Relaxed structures: Sc4SeTe5

In Sc4SeTe5, one Se atom in 4 was replaced by P, Sb or Bi. All runs used one cell of 40 atoms, in which the atoms and the lattice relaxed.

Sc4SeTe5 (C2/m), relaxed in r2SCAN:
{"group": "C2/m", "cell": {"a": 17.777, "b": 4.059, "c": 8.279, "beta": 102.85}, "sites": [["Sc", "4i", 0.0022, 0.5, 0.7492], ["Sc", "4i", 0.1662, 0, 0.5884], ["Se", "2c", 0, 0, 0.5], ["Te", "2a", 0, 0, 0], ["Te", "4i", 0.1637, 0.5, 0.83], ["Te", "4i", 0.1651, 0.5, 0.3333]]}

Sc4SeTe5 (started in C2/m), relaxed in PBEsol (doubtful: it relaxed to a cell whose proportions differ from the given one's by over 8%):
{"group": "P-1", "cell": {"a": 3.963, "b": 8.096, "c": 8.941, "alpha": 102.41, "beta": 102.79, "gamma": 90.01}, "sites": [["Sc", "2i", 0.1647, 0.5847, 0.3293], ["Sc", "2i", 0.4976, 0.254, 0.9956], ["Se", "1c", 0, 0.5, 0], ["Te", "1a", 0, 0, 0], ["Te", "2i", 0.3336, 0.1639, 0.6671], ["Te", "2i", 0.3341, 0.676, 0.6682]]}

Sc4SeTe5 (C2/m), relaxed in HSE06:
{"group": "C2/m", "cell": {"a": 17.738, "b": 4.047, "c": 8.27, "beta": 102.74}, "sites": [["Sc", "4i", 0.0023, 0.5, 0.7497], ["Sc", "4i", 0.1662, 0, 0.5878], ["Se", "2c", 0, 0, 0.5], ["Te", "2a", 0, 0, 0], ["Te", "4i", 0.1634, 0.5, 0.8292], ["Te", "4i", 0.1647, 0.5, 0.3329]]}

P substituting for Se in Sc4SeTe5 (C2/m), 1 in 4, relaxed in r2SCAN:
{"group": "P-1", "cell": {"a": 10.744, "b": 10.848, "c": 11.548, "alpha": 73.75, "beta": 74.67, "gamma": 64.62}, "sites": [["P", "1d", 0.5, 0, 0], ["Sc", "2i", 0.0018, 0.4992, 0.7508], ["Sc", "2i", 0.0865, 0.0813, 0.8303], ["Sc", "2i", 0.1623, 0.6684, 0.4198], ["Sc", "2i", 0.2493, 0.2466, 0.5021], ["Sc", "2i", 0.2634, 0.2403, 0.9975], ["Sc", "2i", 0.3431, 0.8388, 0.0774], ["Sc", "2i", 0.4126, 0.4184, 0.6705], ["Sc", "2i", 0.4965, 0.9998, 0.7626], ["Se", "1g", 0, 0.5, 0.5], ["Se", "2i", 0.2498, 0.2499, 0.7499], ["Te", "1c", 0, 0.5, 0], ["Te", "1f", 0.5, 0, 0.5], ["Te", "2i", 0.0835, 0.0862, 0.0825], ["Te", "2i", 0.0858, 0.0851, 0.5821], ["Te", "2i", 0.1634, 0.6636, 0.6683], ["Te", "2i", 0.167, 0.6671, 0.1667], ["Te", "2i", 0.2501, 0.2505, 0.2501], ["Te", "2i", 0.3347, 0.8345, 0.3339], ["Te", "2i", 0.3355, 0.836, 0.8325], ["Te", "2i", 0.4143, 0.4142, 0.9177], ["Te", "2i", 0.4155, 0.4153, 0.4174]]}

P substituting for Se in Sc4SeTe5 (C2/m), 1 in 4, relaxed in PBEsol (doubtful: it relaxed to a cell whose proportions differ from the given one's by over 8%):
{"group": "P-1", "cell": {"a": 10.523, "b": 10.669, "c": 11.295, "alpha": 73.58, "beta": 74.7, "gamma": 64.37}, "sites": [["P", "1d", 0.5, 0, 0], ["Sc", "2i", 0.0033, 0.4977, 0.7487], ["Sc", "2i", 0.0862, 0.0836, 0.8314], ["Sc", "2i", 0.1631, 0.6658, 0.4188], ["Sc", "2i", 0.2472, 0.2486, 0.5038], ["Sc", "2i", 0.2636, 0.2402, 0.9963], ["Sc", "2i", 0.3421, 0.8405, 0.0786], ["Sc", "2i", 0.4131, 0.4155, 0.6695], ["Sc", "2i", 0.4953, 0.0008, 0.7629], ["Se", "1g", 0, 0.5, 0.5], ["Se", "2i", 0.2497, 0.2498, 0.75], ["Te", "1c", 0, 0.5, 0], ["Te", "1f", 0.5, 0, 0.5], ["Te", "2i", 0.0782, 0.0901, 0.0876], ["Te", "2i", 0.0855, 0.0808, 0.5811], ["Te", "2i", 0.1636, 0.6678, 0.6694], ["Te", "2i", 0.1727, 0.6633, 0.1614], ["Te", "2i", 0.2501, 0.2507, 0.2501], ["Te", "2i", 0.3292, 0.8387, 0.3387], ["Te", "2i", 0.3355, 0.8314, 0.8313], ["Te", "2i", 0.4144, 0.4188, 0.9187], ["Te", "2i", 0.4212, 0.4111, 0.4122]]}

P substituting for Se in Sc4SeTe5 (C2/m), 1 in 4, relaxed in HSE06:
{"group": "P-1", "cell": {"a": 10.716, "b": 10.836, "c": 11.528, "alpha": 73.62, "beta": 74.7, "gamma": 64.63}, "sites": [["P", "1d", 0.5, 0, 0], ["Sc", "2i", 0.0018, 0.4995, 0.7511], ["Sc", "2i", 0.0862, 0.0813, 0.8305], ["Sc", "2i", 0.1625, 0.6683, 0.4196], ["Sc", "2i", 0.2494, 0.2459, 0.502], ["Sc", "2i", 0.2636, 0.2406, 0.9976], ["Sc", "2i", 0.3429, 0.839, 0.0777], ["Sc", "2i", 0.4128, 0.4184, 0.6703], ["Sc", "2i", 0.4964, 0.9994, 0.7628], ["Se", "1g", 0, 0.5, 0.5], ["Se", "2i", 0.2496, 0.25, 0.7498], ["Te", "1c", 0, 0.5, 0], ["Te", "1f", 0.5, 0, 0.5], ["Te", "2i", 0.0838, 0.0867, 0.0823], ["Te", "2i", 0.0857, 0.0854, 0.5824], ["Te", "2i", 0.1634, 0.6631, 0.6681], ["Te", "2i", 0.1667, 0.6668, 0.1669], ["Te", "2i", 0.25, 0.2506, 0.2502], ["Te", "2i", 0.3352, 0.8349, 0.3338], ["Te", "2i", 0.3354, 0.8364, 0.8327], ["Te", "2i", 0.4144, 0.4138, 0.9175], ["Te", "2i", 0.4151, 0.4149, 0.4176]]}

Sb substituting for Se in Sc4SeTe5 (C2/m), 1 in 4, relaxed in r2SCAN:
{"group": "P-1", "cell": {"a": 10.808, "b": 10.906, "c": 11.628, "alpha": 73.78, "beta": 74.74, "gamma": 64.71}, "sites": [["Sb", "1d", 0.5, 0, 0], ["Sc", "2i", 0.0041, 0.5017, 0.7467], ["Sc", "2i", 0.0873, 0.0802, 0.83], ["Sc", "2i", 0.1632, 0.669, 0.4199], ["Sc", "2i", 0.2465, 0.2495, 0.502], ["Sc", "2i", 0.2515, 0.2532, 0.9975], ["Sc", "2i", 0.3351, 0.8272, 0.0806], ["Sc", "2i", 0.4128, 0.4192, 0.6705], ["Sc", "2i", 0.4964, 0.9994, 0.7503], ["Se", "1g", 0, 0.5, 0.5], ["Se", "2i", 0.249, 0.2518, 0.7481], ["Te", "1c", 0, 0.5, 0], ["Te", "1f", 0.5, 0, 0.5], ["Te", "2i", 0.0848, 0.0833, 0.0812], ["Te", "2i", 0.0854, 0.0874, 0.5823], ["Te", "2i", 0.162, 0.6644, 0.1696], ["Te", "2i", 0.1648, 0.6638, 0.667], ["Te", "2i", 0.2487, 0.2511, 0.2513], ["Te", "2i", 0.3344, 0.8363, 0.8313], ["Te", "2i", 0.3352, 0.832, 0.3324], ["Te", "2i", 0.4137, 0.4162, 0.9162], ["Te", "2i", 0.414, 0.416, 0.4189]]}

Sb substituting for Se in Sc4SeTe5 (C2/m), 1 in 4, relaxed in PBEsol (doubtful: it relaxed to a cell whose proportions differ from the given one's by over 8%):
{"group": "P-1", "cell": {"a": 10.595, "b": 10.728, "c": 11.384, "alpha": 73.66, "beta": 74.74, "gamma": 64.49}, "sites": [["Sb", "1d", 0.5, 0, 0], ["Sc", "2i", 0.0057, 0.5012, 0.7447], ["Sc", "2i", 0.0867, 0.0827, 0.8309], ["Sc", "2i", 0.164, 0.6666, 0.4187], ["Sc", "2i", 0.2446, 0.2511, 0.5031], ["Sc", "2i", 0.2513, 0.2537, 0.9957], ["Sc", "2i", 0.3336, 0.8285, 0.0821], ["Sc", "2i", 0.4135, 0.4168, 0.6693], ["Sc", "2i", 0.4945, 0.0008, 0.75], ["Se", "1g", 0, 0.5, 0.5], ["Se", "2i", 0.2491, 0.2515, 0.7484], ["Te", "1c", 0, 0.5, 0], ["Te", "1f", 0.5, 0, 0.5], ["Te", "2i", 0.0801, 0.087, 0.086], ["Te", "2i", 0.0849, 0.0833, 0.5815], ["Te", "2i", 0.1656, 0.6681, 0.6677], ["Te", "2i", 0.1668, 0.6599, 0.1648], ["Te", "2i", 0.2492, 0.2505, 0.2507], ["Te", "2i", 0.3301, 0.8363, 0.3368], ["Te", "2i", 0.3341, 0.832, 0.8305], ["Te", "2i", 0.414, 0.4204, 0.917], ["Te", "2i", 0.4193, 0.4119, 0.414]]}

Sb substituting for Se in Sc4SeTe5 (C2/m), 1 in 4, relaxed in HSE06:
{"group": "P-1", "cell": {"a": 10.78, "b": 10.893, "c": 11.609, "alpha": 73.64, "beta": 74.78, "gamma": 64.73}, "sites": [["Sb", "1d", 0.5, 0, 0], ["Sc", "2i", 0.0042, 0.502, 0.7469], ["Sc", "2i", 0.0873, 0.08, 0.8302], ["Sc", "2i", 0.1634, 0.6689, 0.4198], ["Sc", "2i", 0.2465, 0.2491, 0.5021], ["Sc", "2i", 0.2518, 0.2533, 0.9978], ["Sc", "2i", 0.3351, 0.8272, 0.0806], ["Sc", "2i", 0.4129, 0.4191, 0.6705], ["Sc", "2i", 0.4966, 0.9988, 0.7505], ["Se", "1g", 0, 0.5, 0.5], ["Se", "2i", 0.2488, 0.2519, 0.7479], ["Te", "1c", 0, 0.5, 0], ["Te", "1f", 0.5, 0, 0.5], ["Te", "2i", 0.0853, 0.0835, 0.0809], ["Te", "2i", 0.0854, 0.0877, 0.5825], ["Te", "2i", 0.1615, 0.6643, 0.1699], ["Te", "2i", 0.1648, 0.6634, 0.6669], ["Te", "2i", 0.2486, 0.2515, 0.2515], ["Te", "2i", 0.3345, 0.8365, 0.8313], ["Te", "2i", 0.3357, 0.8322, 0.332], ["Te", "2i", 0.4135, 0.4157, 0.4193], ["Te", "2i", 0.4136, 0.4162, 0.9161]]}

Bi substituting for Se in Sc4SeTe5 (C2/m), 1 in 4, relaxed in r2SCAN:
{"group": "P-1", "cell": {"a": 10.823, "b": 10.92, "c": 11.648, "alpha": 73.78, "beta": 74.77, "gamma": 64.74}, "sites": [["Bi", "1d", 0.5, 0, 0], ["Sc", "2i", 0.0047, 0.5025, 0.7458], ["Sc", "2i", 0.0875, 0.08, 0.8299], ["Sc", "2i", 0.1634, 0.6691, 0.4199], ["Sc", "2i", 0.2459, 0.2501, 0.502], ["Sc", "2i", 0.249, 0.2558, 0.9976], ["Sc", "2i", 0.3332, 0.8244, 0.0814], ["Sc", "2i", 0.4129, 0.4194, 0.6704], ["Sc", "2i", 0.4965, 0.9994, 0.7477], ["Se", "1g", 0, 0.5, 0.5], ["Se", "2i", 0.2489, 0.2522, 0.7477], ["Te", "1c", 0, 0.5, 0], ["Te", "1f", 0.5, 0, 0.5], ["Te", "2i", 0.0853, 0.0879, 0.5824], ["Te", "2i", 0.0853, 0.0825, 0.0809], ["Te", "2i", 0.1607, 0.6637, 0.1703], ["Te", "2i", 0.1653, 0.6639, 0.6666], ["Te", "2i", 0.2485, 0.251, 0.2515], ["Te", "2i", 0.3344, 0.8366, 0.8312], ["Te", "2i", 0.3354, 0.8315, 0.3319], ["Te", "2i", 0.4135, 0.4164, 0.916], ["Te", "2i", 0.4137, 0.4161, 0.4193]]}

Bi substituting for Se in Sc4SeTe5 (C2/m), 1 in 4, relaxed in PBEsol (doubtful: it relaxed to a cell whose proportions differ from the given one's by over 8%):
{"group": "P-1", "cell": {"a": 10.611, "b": 10.743, "c": 11.407, "alpha": 73.68, "beta": 74.76, "gamma": 64.53}, "sites": [["Bi", "1d", 0.5, 0, 0], ["Sc", "2i", 0.0063, 0.5022, 0.7437], ["Sc", "2i", 0.0869, 0.0825, 0.8307], ["Sc", "2i", 0.1641, 0.6667, 0.4188], ["Sc", "2i", 0.2441, 0.2517, 0.503], ["Sc", "2i", 0.2487, 0.2565, 0.9956], ["Sc", "2i", 0.3316, 0.8254, 0.0828], ["Sc", "2i", 0.4136, 0.4171, 0.6692], ["Sc", "2i", 0.4944, 0.001, 0.7473], ["Se", "1g", 0, 0.5, 0.5], ["Se", "2i", 0.2491, 0.2518, 0.7482], ["Te", "1c", 0, 0.5, 0], ["Te", "1f", 0.5, 0, 0.5], ["Te", "2i", 0.0808, 0.0861, 0.0856], ["Te", "2i", 0.0848, 0.084, 0.5816], ["Te", "2i", 0.1652, 0.6591, 0.1656], ["Te", "2i", 0.1662, 0.6682, 0.6673], ["Te", "2i", 0.249, 0.2503, 0.2508], ["Te", "2i", 0.3304, 0.8357, 0.3361], ["Te", "2i", 0.334, 0.8323, 0.8304], ["Te", "2i", 0.4138, 0.4206, 0.9167], ["Te", "2i", 0.4188, 0.4121, 0.4145]]}

Bi substituting for Se in Sc4SeTe5 (C2/m), 1 in 4, relaxed in HSE06:
{"group": "P-1", "cell": {"a": 10.793, "b": 10.907, "c": 11.629, "alpha": 73.66, "beta": 74.82, "gamma": 64.76}, "sites": [["Bi", "1d", 0.5, 0, 0], ["Sc", "2i", 0.0049, 0.5026, 0.7459], ["Sc", "2i", 0.0876, 0.0798, 0.83], ["Sc", "2i", 0.1635, 0.669, 0.4199], ["Sc", "2i", 0.2459, 0.2498, 0.5021], ["Sc", "2i", 0.2494, 0.2559, 0.998], ["Sc", "2i", 0.3333, 0.8245, 0.0813], ["Sc", "2i", 0.413, 0.4193, 0.6704], ["Sc", "2i", 0.4968, 0.9987, 0.748], ["Se", "1g", 0, 0.5, 0.5], ["Se", "2i", 0.2486, 0.2524, 0.7475], ["Te", "1c", 0, 0.5, 0], ["Te", "1f", 0.5, 0, 0.5], ["Te", "2i", 0.0853, 0.0883, 0.5826], ["Te", "2i", 0.0858, 0.0827, 0.0805], ["Te", "2i", 0.1601, 0.6637, 0.1706], ["Te", "2i", 0.1653, 0.6635, 0.6666], ["Te", "2i", 0.2482, 0.2515, 0.2518], ["Te", "2i", 0.3344, 0.8367, 0.8311], ["Te", "2i", 0.3359, 0.8316, 0.3315], ["Te", "2i", 0.4131, 0.4159, 0.4197], ["Te", "2i", 0.4134, 0.4165, 0.9158]]}
